Relaxed structures: SiGe2N4

Films of SiGe2N4 with (010) faces were cut to different thicknesses. Each has the bulk's composition, and bare surfaces. Indices refer to the conventional cell of the ordered crystal (P21/m). On the hexagonal axes of the simpler crystal in which Ge and Si aren't told apart, (010) is of the type {0001}. The in-plane lattice was held at the bulk's, and all atoms relaxed.

SiGe2N4 (P21/m), relaxed in PBEsol (GPAW):
{"group": "P2_1/m", "cell": {"a": 7.913, "b": 3.035, "c": 7.944, "beta": 119.51}, "sites": [["Ge", "2e", 0.1653, 0.25, 0.7604], ["Ge", "2e", 0.4056, 0.75, 0.1753], ["N", "2e", 0.0147, 0.75, 0.6926], ["N", "2e", 0.3007, 0.75, 0.3405], ["N", "2e", 0.3286, 0.25, 0.026], ["N", "2e", 0.3297, 0.25, 0.658], ["Si", "2e", 0.2371, 0.25, 0.4095]]}

The (010) surface of SiGe2N4 (P21/m), 4.5 Å film, relaxed in PBEsol (GPAW):
21
Lattice="7.9441 0.0033 0 -3.9011 6.8849 0 0 0 16.0235" pbc="T T F"
N 0.111 4.639 6.131
N 5.527 0.301 6.416
N 4.909 4.518 6.36
N 1.673 1.91 6.469
Ge 0.192 2.809 6.618
Ge -1.557 5.424 6.585
Si 1.484 5.585 6.689
Ge 5.519 1.252 8.012
Si 2.383 1.472 8.012
N 3.948 2.268 8.012
N -1.05 2.604 8.012
Ge 4.109 4.124 8.012
N 2.266 4.753 8.012
N -1.196 6.585 8.012
Si 1.484 5.585 9.335
Ge 0.192 2.809 9.405
Ge -1.557 5.424 9.438
N 5.527 0.301 9.608
N 1.673 1.91 9.554
N 4.909 4.518 9.663
N 0.111 4.639 9.893

The (010) surface of SiGe2N4 (P21/m), 6.0 Å film, relaxed in PBEsol (GPAW):
28
Lattice="7.9441 0.0033 0 -3.9011 6.8849 0 0 0 17.5353" pbc="T T F"
N 0.116 4.628 6.203
N 5.082 4.422 6.327
N 5.386 0.208 6.37
N 1.68 2.092 6.457
Ge 0.131 2.832 6.709
Ge -1.493 5.452 6.682
Si 1.491 5.515 6.791
Ge 5.472 1.218 7.861
Si 2.364 1.534 7.915
Ge 4.153 4.102 7.864
N -1.011 2.357 8.046
N -1.397 6.673 8.037
N 3.947 2.261 8.052
N 2.439 4.86 8.055
N 5.44 0.215 9.499
N 1.604 2.029 9.481
N 5.054 4.532 9.489
N 0.096 4.627 9.484
Si 1.679 5.354 9.621
Ge -0.11 2.786 9.671
Ge -1.429 5.67 9.675
Si 2.552 1.373 10.744
Ge 3.912 4.056 10.827
Ge 5.536 1.436 10.853
N 2.363 4.796 11.078
N -1.039 2.467 11.208
N -1.343 6.68 11.166
N 3.927 2.26 11.332

The (010) surface of SiGe2N4 (P21/m), 7.6 Å film, relaxed in PBEsol (GPAW):
35
Lattice="7.9441 0.0033 0 -3.9011 6.8849 0 0 0 19.0471" pbc="T T F"
N 0.115 4.631 6.17
N 5.063 4.46 6.336
N 5.433 0.199 6.39
N 1.646 2.08 6.493
Ge 0.09 2.825 6.648
Ge -1.495 5.484 6.61
Si 1.51 5.497 6.757
Ge 5.441 1.189 7.912
Ge 4.187 4.097 7.915
Si 2.356 1.561 7.968
N 3.942 2.268 7.988
N -1.1 2.435 7.991
N 2.428 4.788 8.024
N -1.309 6.699 7.979
N 5.554 0.207 9.524
N 1.55 1.917 9.524
Ge -0.106 2.762 9.524
N 0.108 4.626 9.524
N 4.963 4.684 9.524
Si 1.706 5.354 9.524
Ge -1.433 5.677 9.524
N 2.428 4.788 11.023
Ge 5.441 1.189 11.135
Si 2.356 1.561 11.079
N 3.942 2.268 11.059
N -1.1 2.435 11.056
Ge 4.187 4.097 11.133
N -1.309 6.699 11.068
Si 1.51 5.497 12.29
Ge 0.09 2.825 12.399
Ge -1.495 5.484 12.437
N 1.646 2.08 12.554
N 5.433 0.199 12.658
N 5.063 4.46 12.711
N 0.115 4.631 12.877
